Computed properties of Fe5Co6Pt2Cu (P4mm)

This crystal was built from Fe5Co6Pt2Ni (P4mm; itself made from CoFe by substitution) by replacing Ni by Cu.

The geometry is from PBEsol (Quantum ESPRESSO, 45 Ry cutoff) under symmetry constraints. Single-point runs followed with r2SCAN (VASP). Values from the machine-learned potential PET-OMat-S follow a separate relaxation.

Computing times, on virtual CPUs of a shared server
Method | k-points | One run
PBEsol (Quantum ESPRESSO) | 11×11×2 | 6.9 min on 16 CPUs
r2SCAN (VASP) | 11×11×2 | not given
PET-OMat-S | n/a | under 1 s on 1 CPU
One run is the wall time to compute the 14-atom cell from scratch, at fixed geometry with those k-points, plus any analysis of its bands, orbitals and charges, which differs between methods.

The spins were started parallel, and another order may lie lower.

data_Fe5Co6Pt2Cu
_symmetry_space_group_name_H-M 'P4mm'
_symmetry_Int_Tables_number 99
_cell_length_a 2.799
_cell_length_b 2.799
_cell_length_c 20.664
_cell_angle_alpha 90
_cell_angle_beta 90
_cell_angle_gamma 90
loop_
_atom_site_label
_atom_site_fract_x
_atom_site_fract_y
_atom_site_fract_z
Fe1 0 0 0.1482
Fe2 0 0 0.284
Fe3 0 0 0.4187
Fe4 0 0 0.7183
Fe5 0 0 0.8547
Co1 0.5 0.5 0.085
Co2 0.5 0.5 0.2172
Co3 0.5 0.5 0.3521
Co4 0.5 0.5 0.654
Co5 0.5 0.5 0.7864
Co6 0.5 0.5 0.9183
Cu1 0.5 0.5 0.4902
Pt1 0 0 0.0016
Pt2 0 0 0.5715

At 0 K, PET-OMat-S finds a vibration that is very soft or unstable.

Formation energy (eV/atom): PBEsol gives −0.024, PET-OMat-S gives −0.044
Spin moment per atom (μB): PBEsol gives 1.77, r2SCAN gives 1.87
Volume per atom (Å³): PBEsol gives 11.56, PET-OMat-S gives 12.07
Bulk modulus (GPa): PET-OMat-S gives 182

It has no band gap in PBEsol, and the states at the Fermi level are mainly Co d and Fe d. Local-orbital PBEsol in the program CP2K has no result, as it didn't converge within the allowed steps.